Relaxed structures from a DFT study of Si on Zn's site in ZnTe (F-43m)

They can include metastable forms and reference structures, such as a clean host or a free molecule. Learned potentials proposed many of the starting structures, and made any amorphous part.

A periodic cell (SiTe27Zn26), relaxed in r2SCAN+rVV10:
54
Lattice="9.1221 0 -9.1221 0 9.1221 -9.1221 9.1221 9.1221 0" pbc="T T T"
Zn 15.169 15.181 -18.176
Zn 12.092 12.104 -18.133
Te 10.485 10.49 -16.899
Te 13.661 13.655 -16.697
Te 16.69 16.729 -16.661
Zn 12.087 9.25 -15.272
Zn 9.231 12.087 -15.281
Zn 15.211 12.177 -15.186
Zn 12.182 15.223 -15.192
Te 10.676 7.637 -13.681
Te 13.676 10.649 -13.693
Te 7.634 10.691 -13.665
Te 10.678 13.645 -13.72
Te 16.741 13.688 -13.672
Te 13.711 16.733 -13.665
Zn 9.123 9.13 -12.164
Zn 15.205 9.199 -12.158
Zn 12.183 12.172 -12.152
Zn 9.188 15.162 -12.213
Zn 6.108 6.097 -12.145
Zn 12.161 6.112 -12.137
Te 10.707 16.717 -10.685
Te 10.678 4.564 -10.604
Te 7.614 7.611 -10.628
Te 13.704 7.625 -10.614
Te 10.648 10.644 -10.64
Te 4.568 10.68 -10.607
Te 16.775 10.682 -10.59
Te 7.62 13.706 -10.624
Te 13.706 13.687 -10.63
Zn 3.075 6.087 -9.072
Zn 9.124 6.083 -9.116
Zn 6.078 9.132 -9.117
Zn 12.155 9.134 -9.111
Zn 9.12 12.162 -9.125
Zn 6.078 3.09 -9.04
Te 7.638 4.569 -7.55
Te 4.558 7.637 -7.567
Te 10.648 7.599 -7.596
Te 7.604 10.646 -7.597
Te 13.666 10.656 -7.583
Te 10.639 13.679 -7.6
Zn 3.04 3.073 -6.056
Zn 0.05 6.09 -6.053
Zn 6.085 6.109 -6.066
Zn 9.125 9.129 -6.091
Zn 6.068 0.089 -6.018
Te 10.644 10.644 -4.565
Te 4.563 4.581 -4.54
Te 7.628 7.62 -4.541
Zn 3.1 0.072 -3.053
Zn 0.064 3.082 -3.04
Zn 6.085 3.067 -3.018
Si 8.116 8.08 -1.01

A periodic cell (SiTe27Zn26, charge +2), relaxed in HSE06:
54
Lattice="9.1221 0 -9.1221 0 9.1221 -9.1221 9.1221 9.1221 0" pbc="T T T"
Te 10.601 10.596 -16.762
Te 16.771 16.764 -16.772
Te 13.691 13.69 -16.711
Te 10.643 7.602 -13.658
Te 7.612 10.633 -13.659
Te 13.685 10.658 -13.68
Te 10.656 13.69 -13.674
Te 16.713 13.688 -13.688
Te 13.684 16.719 -13.683
Zn 6.09 6.103 -12.153
Zn 9.125 9.123 -12.133
Zn 12.15 12.16 -12.143
Te 13.677 13.689 -10.652
Te 10.635 4.576 -10.635
Te 7.601 7.6 -10.641
Te 13.659 7.599 -10.644
Te 4.582 10.632 -10.63
Te 10.642 10.638 -10.641
Te 16.765 10.592 -10.602
Te 7.604 13.651 -10.64
Te 10.595 16.765 -10.595
Si 9.123 0.005 -9.12
Zn 9.122 6.114 -9.121
Zn 6.109 9.123 -9.117
Zn 12.136 9.121 -9.124
Zn 9.122 12.14 -9.12
Zn 6.04 3.085 -9.049
Zn 3.072 6.054 -9.042
Te 7.608 4.577 -7.608
Te 4.582 7.603 -7.6
Te 10.641 7.598 -7.603
Te 7.602 10.637 -7.602
Te 13.66 10.631 -7.614
Te 10.638 13.652 -7.605
Zn 3.049 3.044 -6.074
Zn 6.07 6.067 -6.072
Zn 12.156 6.105 -6.089
Zn 9.119 9.121 -6.108
Zn 6.099 12.16 -6.095
Zn 6.048 0.083 -6.046
Zn 9.049 3.091 -6.034
Zn 0.08 6.053 -6.048
Zn 3.08 9.055 -6.039
Te 4.559 4.547 -4.561
Te 7.6 7.598 -4.586
Te 10.631 10.631 -4.586
Zn 3.078 0.084 -3.077
Zn 0.074 3.085 -3.083
Zn 9.046 6.054 -3.068
Zn 6.045 9.05 -3.077
Zn 6.072 3.044 -3.047
Zn 3.05 6.067 -3.049
Zn 3.084 3.088 -0.069
Zn 6.053 6.053 -0.077

A periodic cell (SiTe27Zn26, charge +1, net moment 1 μB), relaxed in HSE06:
54
Lattice="9.1221 0 -9.1221 0 9.1221 -9.1221 9.1221 9.1221 0" pbc="T T T"
Te 10.598 10.618 -16.767
Te 13.672 13.665 -16.72
Te 16.665 16.722 -16.653
Te 10.637 7.601 -13.675
Te 7.601 10.642 -13.666
Te 13.679 10.632 -13.686
Te 10.645 13.666 -13.693
Te 16.717 13.668 -13.675
Te 13.683 16.7 -13.683
Zn 6.092 6.089 -12.152
Zn 12.16 12.159 -12.158
Zn 9.124 9.129 -12.148
Te 10.716 16.722 -10.699
Te 10.643 4.575 -10.642
Te 7.602 7.601 -10.641
Te 13.681 7.603 -10.635
Te 4.578 10.642 -10.642
Te 10.642 10.642 -10.641
Te 16.749 10.647 -10.614
Te 7.612 13.694 -10.632
Te 13.69 13.669 -10.649
Zn 6.06 3.068 -9.072
Zn 3.071 6.065 -9.099
Zn 9.123 6.102 -9.12
Zn 6.095 9.128 -9.119
Zn 12.152 9.127 -9.122
Zn 9.123 12.161 -9.12
Si 9.109 18.177 -9.136
Te 7.601 4.575 -7.6
Te 4.568 7.601 -7.605
Te 10.643 7.6 -7.601
Te 7.603 10.642 -7.601
Te 13.668 10.641 -7.601
Te 10.634 13.691 -7.61
Zn 3.036 3.06 -6.085
Zn 9.072 3.06 -6.064
Zn 0.022 6.066 -6.052
Zn 6.076 6.089 -6.068
Zn 12.155 6.087 -6.089
Zn 3.045 9.089 -6.076
Zn 9.122 9.127 -6.092
Zn 6.085 12.158 -6.084
Zn 6.031 0.052 -6.028
Te 4.561 4.557 -4.56
Te 7.609 7.603 -4.561
Te 10.642 10.64 -4.575
Zn 3.095 0.052 -3.091
Zn 0.049 3.067 -3.061
Zn 9.11 6.072 -3.059
Zn 6.089 3.065 -3.033
Zn 3.053 6.089 -3.046
Zn 6.077 9.097 -3.044
Zn 3.056 3.06 -0.048
Zn 6.061 6.071 -0.012

A periodic cell (SiTe27Zn26), relaxed in HSE06:
54
Lattice="9.1221 0 -9.1221 0 9.1221 -9.1221 9.1221 9.1221 0" pbc="T T T"
Zn 12.157 12.168 -18.165
Zn 15.265 15.277 -18.132
Te 16.851 16.864 -16.852
Te 10.541 10.572 -16.721
Te 13.691 13.692 -16.707
Zn 18.134 15.279 -15.266
Zn 15.273 18.152 -15.271
Zn 15.189 12.16 -15.193
Zn 12.148 15.189 -15.196
Te 10.612 7.567 -13.685
Te 7.558 10.612 -13.67
Te 13.675 10.616 -13.679
Te 10.622 13.658 -13.675
Te 16.699 13.698 -13.7
Te 13.718 16.681 -13.72
Zn 9.118 9.122 -12.166
Zn 12.148 12.142 -12.15
Zn 18.167 12.183 -12.169
Zn 12.213 18.18 -12.211
Zn 12.144 6.088 -12.139
Zn 6.071 12.161 -12.137
Zn 15.192 15.189 -12.146
Te 10.621 4.528 -10.624
Te 7.591 7.59 -10.64
Te 13.686 7.571 -10.613
Te 4.525 10.626 -10.631
Te 10.627 10.627 -10.63
Te 16.718 10.597 -10.555
Te 7.572 13.684 -10.612
Te 13.669 13.656 -10.623
Te 10.651 16.692 -10.639
Zn 3.042 6.05 -9.062
Zn 9.12 6.088 -9.121
Zn 6.081 9.132 -9.129
Zn 12.168 9.124 -9.118
Zn 9.117 12.171 -9.114
Zn 6.039 3.047 -9.04
Te 7.585 4.574 -7.588
Te 4.567 7.593 -7.598
Te 10.637 7.59 -7.596
Te 7.591 10.633 -7.592
Te 13.668 10.613 -7.559
Te 10.611 13.68 -7.567
Zn 3.029 9.074 -6.071
Zn 9.133 9.134 -6.08
Zn 12.142 12.16 -6.066
Zn 9.04 3.046 -6.043
Zn 6.055 6.077 -6.048
Te 7.6 7.599 -4.564
Te 4.538 4.546 -4.536
Te 10.63 10.629 -4.524
Zn 9.072 6.06 -3.036
Zn 6.075 9.082 -3.025
Si 1.048 1.024 -1.052

A periodic cell (SiTe27Zn26, charge -1, net moment 1 μB), relaxed in HSE06:
54
Lattice="9.1221 0 -9.1221 0 9.1221 -9.1221 9.1221 9.1221 0" pbc="T T T"
Zn 12.063 12.036 -18.202
Zn 15.234 15.258 -18.116
Te 16.843 16.84 -16.855
Te 13.642 13.63 -16.76
Te 10.456 10.541 -16.722
Zn 15.292 18.182 -15.287
Zn 12.094 9.165 -15.2
Zn 9.09 12.147 -15.157
Zn 15.166 12.175 -15.194
Zn 12.152 15.157 -15.221
Zn 18.13 15.276 -15.247
Te 13.754 16.654 -13.768
Te 10.622 7.571 -13.679
Te 7.572 10.623 -13.658
Te 13.666 10.629 -13.66
Te 10.612 13.686 -13.657
Te 16.715 13.666 -13.689
Zn 12.279 18.175 -12.265
Zn 9.121 9.117 -12.162
Zn 12.146 6.084 -12.135
Zn 15.217 9.169 -12.088
Zn 18.156 12.113 -12.117
Zn 6.11 12.181 -12.14
Zn 12.148 12.17 -12.146
Zn 15.206 15.173 -12.148
Te 4.575 10.628 -10.67
Te 10.704 16.709 -10.663
Te 10.617 4.523 -10.632
Te 7.601 7.577 -10.63
Te 13.687 7.579 -10.616
Te 10.628 10.633 -10.626
Te 7.592 13.715 -10.612
Te 13.656 13.684 -10.609
Te 16.725 10.6 -10.479
Zn 9.105 6.048 -9.101
Zn 3.06 6.096 -9.057
Zn 6.089 9.134 -9.129
Zn 12.167 9.12 -9.114
Zn 9.125 12.191 -9.113
Zn 15.148 12.159 -9.078
Te 7.566 4.559 -7.561
Te 4.559 7.645 -7.567
Te 10.63 7.58 -7.599
Te 7.599 10.648 -7.591
Te 13.657 10.626 -7.563
Te 10.623 13.707 -7.573
Zn 9.138 9.139 -6.074
Zn 12.145 12.173 -6.082
Zn 6.063 6.105 -6.048
Te 4.549 4.557 -4.539
Te 7.584 7.646 -4.542
Te 10.659 10.636 -4.543
Zn 9.087 6.118 -3.032
Si 1.208 0.997 -1.265

A periodic cell (SiTe27Zn26, charge -2), relaxed in HSE06:
54
Lattice="9.1221 0 -9.1221 0 9.1221 -9.1221 9.1221 9.1221 0" pbc="T T T"
Te 10.38 10.746 -16.989
Te 13.691 13.73 -16.692
Te 16.552 16.755 -16.485
Zn 15.064 12.099 -15.112
Zn 8.985 6.056 -14.983
Te 13.462 10.451 -13.906
Te 10.588 7.654 -13.667
Te 10.674 13.726 -13.674
Te 13.707 16.793 -13.658
Te 7.646 10.803 -13.619
Te 16.654 13.562 -13.587
Zn 12.256 12.099 -12.3
Zn 15.166 9.467 -12.195
Zn 6.101 6.115 -12.139
Zn 12.153 6.202 -12.136
Zn 9.133 9.208 -12.139
Zn 9.054 2.978 -11.981
Te 10.896 16.744 -10.815
Te 13.712 7.718 -10.654
Te 13.78 13.559 -10.707
Te 10.652 4.617 -10.642
Te 7.616 7.661 -10.626
Te 10.671 10.721 -10.631
Te 4.626 10.804 -10.594
Te 7.683 13.87 -10.563
Te 16.878 10.428 -10.486
Zn 6.264 2.977 -9.186
Zn 3.272 6.054 -9.245
Zn 9.14 6.127 -9.102
Zn 15.169 6.205 -9.055
Zn 6.106 9.208 -9.107
Zn 12.196 9.2 -9.102
Zn 9.146 12.241 -9.097
Zn 12.117 3.103 -9.021
Si 9.696 16.213 -8.556
Te 7.6 4.619 -7.588
Te 4.579 7.66 -7.644
Te 10.658 7.673 -7.586
Te 7.615 10.719 -7.569
Te 13.705 10.748 -7.582
Te 10.667 13.752 -7.578
Zn 2.019 8.384 -7.102
Zn 9.221 3.1 -6.128
Zn 12.178 6.145 -6.063
Zn 6.111 6.205 -6.082
Zn 3.096 3.144 -6.027
Zn 9.145 9.2 -6.045
Zn 6.038 0.199 -5.932
Te 4.605 4.683 -4.514
Te 7.592 7.721 -4.525
Te 10.663 10.749 -4.535
Zn 3.195 0.202 -3.08
Zn 9.192 6.204 -3.074
Zn 6.175 3.229 -2.947

A periodic cell (SiTe27Zn26, charge -3, net moment 1 μB), relaxed in HSE06:
54
Lattice="9.1221 0 -9.1221 0 9.1221 -9.1221 9.1221 9.1221 0" pbc="T T T"
Zn 12.04 12.135 -18.025
Te 10.437 10.477 -16.866
Te 13.667 13.672 -16.809
Te 15.946 16.177 -15.946
Zn 9.172 12.098 -15.288
Zn 12.076 9.248 -15.241
Zn 12.243 15.136 -15.221
Zn 15.15 12.312 -15.149
Te 10.646 7.599 -13.716
Te 13.693 10.636 -13.704
Te 7.589 10.691 -13.651
Te 10.656 13.609 -13.734
Te 16.812 13.678 -13.676
Te 13.552 16.735 -13.554
Zn 9.099 9.097 -12.196
Zn 12.167 12.123 -12.169
Zn 9.171 15.127 -12.199
Zn 15.226 15.138 -12.247
Zn 12.141 6.069 -12.138
Zn 15.234 9.255 -12.083
Zn 6.069 12.188 -12.101
Zn 18.025 12.139 -12.044
Te 7.566 7.588 -10.651
Te 13.712 7.608 -10.65
Te 13.734 13.611 -10.665
Te 10.744 16.639 -10.736
Te 10.626 4.519 -10.628
Te 10.631 10.596 -10.635
Te 4.518 10.699 -10.575
Te 7.617 13.682 -10.641
Te 16.851 10.489 -10.445
Zn 15.285 12.107 -9.172
Zn 12.213 15.128 -9.169
Zn 9.137 6.092 -9.136
Zn 12.194 9.101 -9.096
Zn 6.074 9.151 -9.116
Zn 9.124 12.169 -9.114
Si 8.909 16.997 -8.906
Te 7.591 4.575 -7.591
Te 4.522 7.615 -7.607
Te 10.648 7.589 -7.567
Te 7.576 10.669 -7.569
Te 13.65 10.693 -7.589
Te 10.658 13.678 -7.614
Zn 0.345 6.853 -6.856
Zn 2.991 3.064 -6.057
Zn 6.084 6.144 -6.074
Zn 9.125 9.152 -6.064
Zn 5.953 0.12 -5.954
Te 4.563 4.571 -4.555
Te 7.612 7.617 -4.513
Te 10.582 10.7 -4.509
Zn 3 0.1 -2.992
Zn 6.847 6.868 -0.338

A periodic cell (SiTe27Zn26, charge -4), relaxed in HSE06:
54
Lattice="9.1221 0 -9.1221 0 9.1221 -9.1221 9.1221 9.1221 0" pbc="T T T"
Zn 12.152 12.174 -18.052
Si 17.537 17.322 -17.519
Te 10.522 10.554 -16.909
Te 13.757 13.722 -16.827
Te 15.782 16.302 -15.731
Zn 12.072 9.239 -15.268
Zn 9.215 12.126 -15.32
Zn 15.178 12.288 -15.173
Zn 12.297 15.154 -15.222
Te 10.636 7.548 -13.804
Te 13.719 10.609 -13.719
Te 7.627 10.707 -13.696
Te 10.678 13.64 -13.726
Te 16.835 13.708 -13.747
Te 13.428 16.75 -13.435
Zn 9.119 9.057 -12.283
Zn 15.228 15.159 -12.311
Zn 12.192 12.114 -12.194
Zn 12.145 6.163 -12.138
Zn 15.267 9.239 -12.06
Zn 18.055 12.163 -12.131
Zn 9.242 15.183 -12.131
Zn 11.939 18.221 -11.939
Te 10.666 4.527 -10.664
Te 7.585 7.583 -10.693
Te 10.676 10.527 -10.693
Te 7.666 13.581 -10.706
Te 13.724 13.645 -10.692
Te 13.798 7.553 -10.624
Te 4.515 10.667 -10.626
Te 16.889 10.558 -10.5
Te 10.461 16.764 -10.451
Zn 6.974 15.789 -9.382
Zn 9.17 6.091 -9.179
Zn 6.071 9.137 -9.154
Zn 9.166 12.086 -9.169
Zn 15.298 12.133 -9.207
Zn 12.145 15.185 -9.238
Zn 12.256 9.058 -9.125
Te 10.719 13.572 -7.673
Te 7.613 4.591 -7.618
Te 4.528 7.599 -7.635
Te 10.676 7.58 -7.588
Te 7.596 10.632 -7.598
Te 13.668 10.704 -7.625
Zn 9.428 15.783 -6.989
Zn 6.096 6.142 -6.088
Zn 9.148 9.136 -6.065
Zn 3.035 3.03 -6.047
Zn 5.785 0.213 -5.8
Te 4.565 4.587 -4.56
Te 7.634 7.6 -4.517
Te 10.62 10.665 -4.508
Zn 6.065 3.029 -3.036

A periodic cell (SiTe27Zn26, charge +2), relaxed in DD-RSH-CAM:
54
Lattice="9.1221 0 -9.1221 0 9.1221 -9.1221 9.1221 9.1221 0" pbc="T T T"
Te 10.593 10.59 -16.77
Te 16.779 16.773 -16.779
Te 13.692 13.691 -16.71
Te 10.642 7.604 -13.658
Te 7.614 10.632 -13.66
Te 13.685 10.66 -13.68
Te 10.657 13.692 -13.674
Te 16.712 13.69 -13.688
Te 13.684 16.72 -13.683
Zn 6.089 6.102 -12.153
Zn 9.125 9.122 -12.132
Zn 12.15 12.159 -12.143
Te 13.677 13.69 -10.652
Te 10.633 4.576 -10.633
Te 7.601 7.6 -10.642
Te 13.659 7.601 -10.643
Te 4.581 10.631 -10.627
Te 10.642 10.639 -10.641
Te 16.773 10.587 -10.594
Te 7.605 13.651 -10.639
Te 10.588 16.775 -10.588
Si 9.124 0.006 -9.12
Zn 6.043 3.082 -9.053
Zn 9.122 6.114 -9.121
Zn 6.109 9.122 -9.117
Zn 12.135 9.12 -9.125
Zn 9.122 12.138 -9.12
Zn 3.069 6.056 -9.045
Te 7.61 4.576 -7.61
Te 4.582 7.604 -7.6
Te 10.642 7.598 -7.602
Te 7.602 10.638 -7.601
Te 13.661 10.63 -7.616
Te 10.637 13.652 -7.606
Zn 3.049 3.042 -6.074
Zn 0.077 6.055 -6.05
Zn 6.071 6.065 -6.073
Zn 12.157 6.104 -6.088
Zn 9.118 9.12 -6.109
Zn 6.099 12.16 -6.095
Zn 6.051 0.078 -6.049
Zn 9.053 3.088 -6.036
Zn 3.078 9.058 -6.041
Te 4.559 4.547 -4.561
Te 7.601 7.599 -4.586
Te 10.629 10.63 -4.585
Zn 3.075 0.079 -3.074
Zn 0.07 3.082 -3.08
Zn 9.048 6.056 -3.066
Zn 6.048 9.053 -3.075
Zn 6.072 3.042 -3.047
Zn 3.049 6.065 -3.049
Zn 3.081 3.085 -0.065
Zn 6.056 6.056 -0.074

A periodic cell (SiTe27Zn26, charge +1, net moment 1 μB), relaxed in DD-RSH-CAM:
54
Lattice="9.1221 0 -9.1221 0 9.1221 -9.1221 9.1221 9.1221 0" pbc="T T T"
Te 10.583 10.606 -16.783
Te 13.67 13.664 -16.718
Te 16.661 16.732 -16.648
Te 10.636 7.602 -13.671
Te 7.601 10.644 -13.659
Te 13.679 10.632 -13.686
Te 10.647 13.664 -13.695
Te 16.714 13.667 -13.674
Te 13.683 16.692 -13.683
Zn 6.093 6.088 -12.151
Zn 12.159 12.157 -12.159
Zn 9.124 9.128 -12.145
Te 13.692 13.668 -10.653
Te 10.722 16.732 -10.702
Te 10.642 4.581 -10.641
Te 7.602 7.602 -10.641
Te 13.679 7.604 -10.633
Te 4.585 10.644 -10.642
Te 10.641 10.643 -10.64
Te 16.761 10.641 -10.601
Te 7.615 13.696 -10.629
Zn 6.06 3.068 -9.068
Zn 3.073 6.064 -9.101
Zn 9.123 6.105 -9.12
Zn 6.098 9.128 -9.119
Zn 12.149 9.127 -9.121
Zn 9.123 12.159 -9.12
Si 9.105 18.157 -9.139
Te 7.602 4.581 -7.601
Te 4.572 7.603 -7.606
Te 10.643 7.601 -7.601
Te 7.604 10.643 -7.602
Te 13.662 10.643 -7.601
Te 10.632 13.692 -7.612
Zn 3.035 3.065 -6.086
Zn 9.07 3.057 -6.067
Zn 6.075 6.089 -6.066
Zn 12.153 6.085 -6.09
Zn 3.041 9.088 -6.079
Zn 9.122 9.127 -6.094
Zn 6.085 12.156 -6.085
Zn 6.024 0.057 -6.02
Zn 0.02 6.066 -6.05
Te 4.561 4.558 -4.56
Te 7.611 7.604 -4.564
Te 10.643 10.642 -4.581
Zn 3.103 0.057 -3.098
Zn 0.052 3.067 -3.06
Zn 9.113 6.072 -3.06
Zn 6.09 3.07 -3.031
Zn 3.054 6.089 -3.046
Zn 6.079 9.096 -3.042
Zn 3.054 3.057 -0.051
Zn 6.059 6.071 -0.009

A periodic cell (SiTe27Zn26), relaxed in DD-RSH-CAM:
54
Lattice="9.1221 0 -9.1221 0 9.1221 -9.1221 9.1221 9.1221 0" pbc="T T T"
Zn 12.157 12.169 -18.156
Zn 15.275 15.287 -18.129
Te 16.876 16.888 -16.878
Te 10.527 10.556 -16.724
Te 13.698 13.698 -16.707
Zn 18.13 15.289 -15.276
Zn 15.284 18.15 -15.282
Zn 15.188 12.158 -15.192
Zn 12.146 15.187 -15.196
Te 10.611 7.563 -13.681
Te 7.552 10.611 -13.664
Te 13.673 10.618 -13.676
Te 10.623 13.658 -13.675
Te 16.698 13.704 -13.706
Te 13.726 16.68 -13.729
Zn 9.12 9.121 -12.168
Zn 18.158 12.183 -12.17
Zn 12.217 18.174 -12.214
Zn 12.142 6.082 -12.137
Zn 12.146 12.141 -12.149
Zn 6.066 12.159 -12.134
Zn 15.191 15.188 -12.144
Te 10.618 4.528 -10.621
Te 7.593 7.592 -10.644
Te 13.682 7.567 -10.612
Te 4.524 10.624 -10.627
Te 10.627 10.625 -10.629
Te 7.566 13.681 -10.606
Te 13.669 13.654 -10.624
Te 10.64 16.698 -10.628
Te 16.72 10.582 -10.542
Zn 3.04 6.046 -9.056
Zn 9.122 6.092 -9.123
Zn 6.087 9.133 -9.131
Zn 12.168 9.123 -9.12
Zn 9.118 12.171 -9.117
Zn 6.038 3.045 -9.034
Te 7.586 4.582 -7.588
Te 4.571 7.596 -7.601
Te 10.641 7.593 -7.596
Te 7.592 10.64 -7.594
Te 13.661 10.611 -7.553
Te 10.605 13.677 -7.561
Zn 3.029 9.069 -6.069
Zn 9.133 9.136 -6.085
Zn 12.139 12.159 -6.061
Zn 9.035 3.043 -6.043
Zn 6.053 6.078 -6.047
Te 7.604 7.6 -4.568
Te 4.539 4.547 -4.536
Te 10.628 10.626 -4.523
Zn 9.067 6.056 -3.034
Zn 6.073 9.076 -3.026
Si 1.057 1.032 -1.062

A periodic cell (SiTe27Zn26, charge -1, net moment 1 μB), relaxed in DD-RSH-CAM:
54
Lattice="9.1221 0 -9.1221 0 9.1221 -9.1221 9.1221 9.1221 0" pbc="T T T"
Zn 12.063 12.03 -18.198
Zn 15.239 15.264 -18.11
Te 16.87 16.86 -16.885
Te 13.641 13.627 -16.764
Te 10.442 10.527 -16.732
Zn 18.125 15.285 -15.255
Zn 15.306 18.181 -15.302
Zn 12.091 9.163 -15.198
Zn 9.086 12.146 -15.157
Zn 15.164 12.174 -15.195
Zn 12.152 15.154 -15.224
Te 13.766 16.648 -13.781
Te 10.621 7.564 -13.675
Te 13.663 10.635 -13.658
Te 10.615 13.688 -13.658
Te 16.715 13.669 -13.693
Te 7.566 10.621 -13.65
Zn 12.288 18.164 -12.272
Zn 9.122 9.114 -12.162
Zn 12.146 6.077 -12.132
Zn 15.215 9.168 -12.085
Zn 18.147 12.112 -12.12
Zn 6.106 12.184 -12.135
Zn 12.145 12.171 -12.144
Zn 15.206 15.171 -12.148
Te 4.574 10.623 -10.669
Te 10.699 16.713 -10.657
Te 10.614 4.522 -10.63
Te 7.602 7.576 -10.632
Te 13.686 7.574 -10.615
Te 10.628 10.632 -10.626
Te 7.588 13.717 -10.606
Te 13.656 13.687 -10.611
Te 16.732 10.589 -10.466
Zn 9.105 6.048 -9.101
Zn 6.096 9.136 -9.13
Zn 12.167 9.117 -9.114
Zn 9.126 12.191 -9.115
Zn 15.144 12.16 -9.071
Zn 3.061 6.096 -9.048
Te 7.564 4.568 -7.557
Te 10.631 7.58 -7.598
Te 4.563 7.652 -7.567
Te 13.648 10.624 -7.555
Te 7.6 10.655 -7.591
Te 10.618 13.706 -7.568
Zn 9.141 9.141 -6.078
Zn 12.14 12.175 -6.075
Zn 6.062 6.111 -6.044
Te 4.553 4.559 -4.54
Te 7.587 7.652 -4.543
Te 10.658 10.631 -4.536
Zn 9.082 6.118 -3.031
Si 1.208 0.999 -1.272

A periodic cell (SiTe27Zn26, charge -2), relaxed in DD-RSH-CAM:
54
Lattice="9.1221 0 -9.1221 0 9.1221 -9.1221 9.1221 9.1221 0" pbc="T T T"
Te 10.366 10.728 -17.003
Te 13.687 13.726 -16.688
Te 16.551 16.772 -16.473
Zn 15.052 12.085 -15.11
Zn 8.985 6.053 -14.976
Te 13.428 10.428 -13.939
Te 10.593 7.661 -13.664
Te 10.678 13.723 -13.679
Te 13.708 16.797 -13.656
Te 7.652 10.811 -13.61
Te 16.65 13.54 -13.575
Zn 12.257 12.086 -12.312
Zn 15.152 9.472 -12.21
Zn 6.099 6.111 -12.141
Zn 12.16 6.208 -12.137
Zn 9.134 9.209 -12.134
Zn 9.054 2.961 -11.961
Te 10.909 16.761 -10.818
Te 13.716 7.721 -10.652
Te 13.792 13.538 -10.71
Te 10.656 4.626 -10.649
Te 7.614 7.658 -10.628
Te 10.672 10.726 -10.627
Te 4.638 10.813 -10.588
Te 7.686 13.879 -10.556
Te 16.881 10.385 -10.483
Zn 6.284 2.96 -9.185
Zn 3.278 6.051 -9.245
Zn 9.139 6.125 -9.102
Zn 6.112 9.21 -9.105
Zn 12.194 9.196 -9.102
Zn 9.149 12.245 -9.095
Zn 12.111 3.099 -9.02
Zn 15.17 6.212 -9.047
Si 9.671 16.203 -8.58
Te 7.594 4.628 -7.583
Te 4.583 7.667 -7.639
Te 10.657 7.67 -7.586
Te 7.62 10.727 -7.569
Te 13.697 10.757 -7.588
Te 10.665 13.767 -7.578
Zn 2.019 8.372 -7.102
Zn 9.223 3.097 -6.134
Zn 12.18 6.146 -6.063
Zn 6.11 6.211 -6.075
Zn 3.093 3.154 -6.029
Zn 9.144 9.197 -6.047
Zn 6.031 0.221 -5.923
Te 4.606 4.687 -4.515
Te 7.596 7.723 -4.52
Te 10.656 10.758 -4.543
Zn 3.204 0.225 -3.087
Zn 9.199 6.209 -3.07
Zn 6.179 3.241 -2.943

A periodic cell (SiTe27Zn26, charge -3, net moment 1 μB), relaxed in DD-RSH-CAM:
54
Lattice="9.1221 0 -9.1221 0 9.1221 -9.1221 9.1221 9.1221 0" pbc="T T T"
Zn 12.031 12.126 -18.015
Te 10.409 10.446 -16.895
Te 13.683 13.686 -16.844
Te 15.943 16.185 -15.943
Zn 9.179 12.092 -15.303
Zn 12.066 9.255 -15.246
Zn 15.159 12.334 -15.159
Zn 12.261 15.135 -15.232
Te 10.651 7.597 -13.703
Te 13.701 10.645 -13.713
Te 10.663 13.61 -13.745
Te 16.847 13.692 -13.693
Te 7.599 10.7 -13.65
Te 13.545 16.739 -13.547
Zn 15.236 15.138 -12.266
Zn 9.095 9.093 -12.193
Zn 12.167 12.123 -12.169
Zn 9.174 15.127 -12.193
Zn 12.139 6.057 -12.137
Zn 15.238 9.262 -12.074
Zn 6.065 12.186 -12.102
Zn 18.014 12.13 -12.035
Te 13.699 7.606 -10.655
Te 13.745 13.613 -10.673
Te 10.739 16.655 -10.731
Te 10.625 4.51 -10.627
Te 7.56 7.586 -10.649
Te 10.629 10.596 -10.633
Te 4.517 10.707 -10.568
Te 7.614 13.677 -10.637
Te 16.878 10.458 -10.417
Zn 15.299 12.102 -9.179
Zn 12.207 15.128 -9.171
Zn 9.139 6.092 -9.138
Zn 6.069 9.148 -9.114
Zn 12.19 9.097 -9.093
Zn 9.119 12.163 -9.109
Si 8.909 16.992 -8.907
Te 7.591 4.58 -7.59
Te 4.512 7.617 -7.604
Te 10.647 7.587 -7.56
Te 7.571 10.665 -7.563
Te 13.649 10.702 -7.599
Te 10.656 13.673 -7.611
Zn 0.345 6.842 -6.836
Zn 2.993 3.061 -6.052
Zn 6.083 6.15 -6.074
Zn 9.123 9.149 -6.058
Zn 5.945 0.134 -5.946
Te 4.568 4.572 -4.559
Te 7.609 7.619 -4.503
Te 10.576 10.707 -4.507
Zn 2.997 0.117 -2.987
Zn 6.827 6.857 -0.34

A periodic cell (SiTe27Zn26, charge -4), relaxed in DD-RSH-CAM:
54
Lattice="9.1221 0 -9.1221 0 9.1221 -9.1221 9.1221 9.1221 0" pbc="T T T"
Zn 12.154 12.17 -18.051
Si 17.519 17.336 -17.498
Te 10.503 10.535 -16.939
Te 13.782 13.736 -16.864
Te 15.762 16.316 -15.709
Zn 12.061 9.243 -15.276
Zn 9.223 12.123 -15.336
Zn 15.186 12.302 -15.181
Zn 12.323 15.157 -15.237
Te 10.633 7.537 -13.806
Te 16.874 13.719 -13.772
Te 13.726 10.611 -13.725
Te 7.64 10.716 -13.699
Te 10.69 13.644 -13.739
Te 13.41 16.754 -13.417
Zn 9.115 9.047 -12.286
Zn 15.243 15.162 -12.341
Zn 12.193 12.114 -12.195
Zn 12.143 6.159 -12.135
Zn 18.053 12.157 -12.131
Zn 9.252 15.187 -12.128
Zn 15.274 9.243 -12.049
Zn 11.918 18.228 -11.918
Te 10.668 4.519 -10.665
Te 7.579 7.581 -10.693
Te 10.677 10.518 -10.696
Te 7.668 13.576 -10.708
Te 13.738 13.651 -10.705
Te 13.801 7.544 -10.62
Te 4.516 10.669 -10.63
Te 16.917 10.54 -10.479
Te 10.431 16.779 -10.42
Zn 6.957 15.769 -9.357
Zn 9.172 6.09 -9.181
Zn 6.066 9.134 -9.154
Zn 9.165 12.077 -9.168
Zn 15.311 12.13 -9.213
Zn 12.142 15.188 -9.247
Zn 12.257 9.049 -9.123
Te 10.722 13.566 -7.676
Te 7.612 4.597 -7.617
Te 4.52 7.6 -7.633
Te 10.675 7.578 -7.581
Te 7.591 10.627 -7.593
Te 13.669 10.712 -7.639
Zn 9.402 15.761 -6.971
Zn 6.095 6.149 -6.087
Zn 9.147 9.134 -6.06
Zn 3.04 3.029 -6.043
Zn 5.761 0.236 -5.776
Te 4.566 4.594 -4.561
Te 7.632 7.601 -4.508
Te 10.624 10.668 -4.509
Zn 6.061 3.027 -3.042
